Relaxed structures: BaSrTi2O6

Hydrostatic pressure was applied to BaSrTi2O6. The atoms and the lattice relaxed at each pressure.

BaSrTi2O6 (Pm), at 1.5 GPa, relaxed in PBEsol (Quantum ESPRESSO):
{"group": "Pm", "cell": {"a": 3.942, "b": 3.918, "c": 7.869, "beta": 90.1}, "sites": [["Ba", "1a", 0.0005, 0, 0.4997], ["O", "1a", 0.489, 0, 0.2468], ["O", "1a", 0.4898, 0, 0.7632], ["O", "1b", 0.4862, 0.5, 0.0044], ["O", "1b", 0.4924, 0.5, 0.5071], ["O", "1b", 0.9877, 0.5, 0.2459], ["O", "1b", 0.9879, 0.5, 0.7633], ["Sr", "1a", 0.0068, 0, 0.9983], ["Ti", "1b", 0.5091, 0.5, 0.2406], ["Ti", "1b", 0.5105, 0.5, 0.7508]]}

BaSrTi2O6 (Pm), at 3 GPa, relaxed in PBEsol (Quantum ESPRESSO):
{"group": "Pm", "cell": {"a": 3.927, "b": 3.911, "c": 7.838, "beta": 90.06}, "sites": [["Ba", "1a", 0.9997, 0, 0.5002], ["O", "1a", 0.4903, 0, 0.246], ["O", "1a", 0.4907, 0, 0.7626], ["O", "1b", 0.4876, 0.5, 0.0037], ["O", "1b", 0.4928, 0.5, 0.5058], ["O", "1b", 0.9894, 0.5, 0.2454], ["O", "1b", 0.9895, 0.5, 0.7627], ["Sr", "1a", 0.0047, 0, 0.9993], ["Ti", "1b", 0.507, 0.5, 0.2422], ["Ti", "1b", 0.5081, 0.5, 0.7521]]}
